Tetragonal Li4Rh4PbSi3 from first principles

This crystal was modelled from CaRhSi (P4/nmm) by replacing Ca by Y, then replacing 25% of the Si by Pb in an ordered pattern, then replacing Y by Li.

Our DFT code relaxed the cell in r2SCAN, with our DFT code's soft PAW datasets, plane waves to 500 eV, Gaussian smearing of 0.1 eV. A copy was also relaxed with PBEsol (our DFT code) and the machine-learned potential PET-MAD-S 1.6.

Computing times, on virtual CPUs of a shared AMD EPYC server
Method | k-points | One run
r2SCAN (our DFT code) | 6×6×6 | 74 s on 1 CPU
PBEsol (our DFT code) | 6×6×6 | 40 s on 1 CPU
r2SCAN+SOC (our DFT code) | 6×6×6 | 1.8 min on 2 CPUs
OFR2 (VASP) | 6×6×6 | not given
PET-MAD-S 1.6 | n/a | under 1 s on 1 CPU
PBEsol+DMFT (w2dynamics) | 6×6×6 | not given
One run is the wall time to compute the 12-atom cell from scratch, at fixed geometry with those k-points, plus any analysis of its bands, orbitals and charges, which differs between methods. DMFT's k-points and times are for primitive cells, which can have fewer atoms, and one run covers its bands and all the iterations of its loop.

The density of states is a broadened average over interpolated bands, and can be 20% or more from the value at the Fermi level itself.

data_Li4Rh4PbSi3
_symmetry_space_group_name_H-M 'I4mm'
_symmetry_Int_Tables_number 107
_cell_length_a 5.728
_cell_length_b 5.728
_cell_length_c 12.491
_cell_angle_alpha 90
_cell_angle_beta 90
_cell_angle_gamma 90
loop_
_atom_site_label
_atom_site_fract_x
_atom_site_fract_y
_atom_site_fract_z
Pb1 0 0 0.1148
Si1 0 0 0.658
Si2 0 0.5 0.352
Li1 0 0 0.8995
Li2 0 0 0.4215
Li3 0 0.5 0.0869
Rh1 0.2519 0.2519 0.2571

Property | Method and value
Formation energy (eV/atom) | r2SCAN gives −0.595, PBEsol gives −0.551, PET-MAD-S 1.6 gives −0.584
Volume per atom (Å³) | r2SCAN gives 17.07, PBEsol gives 16.70, PET-MAD-S 1.6 gives 16.94
Bulk modulus (GPa) | PBEsol gives 60, PET-MAD-S 1.6 gives 64
Density of states within 0.4 eV of E_F (states/eV per atom) | r2SCAN gives 0.22, PBEsol gives 0.23
Shear modulus (GPa) | PBEsol gives 24, PET-MAD-S 1.6 gives 35
Highest phonon at Γ (cm⁻¹) | r2SCAN gives 425, PBEsol gives 438, PET-MAD-S 1.6 gives 435

It has no band gap in r2SCAN. Dynamical mean-field theory (PBEsol+DMFT in w2dynamics; U = 4.5 eV and J = 0.67 eV on Rh d) describes the paramagnet at 600 K. Such results depend on U and J. The paramagnet is a Fermi liquid. It has a mass enhancement of 1.0 and no large unscreened d moment.

At 0 K, r2SCAN finds no imaginary vibration at the zone centre.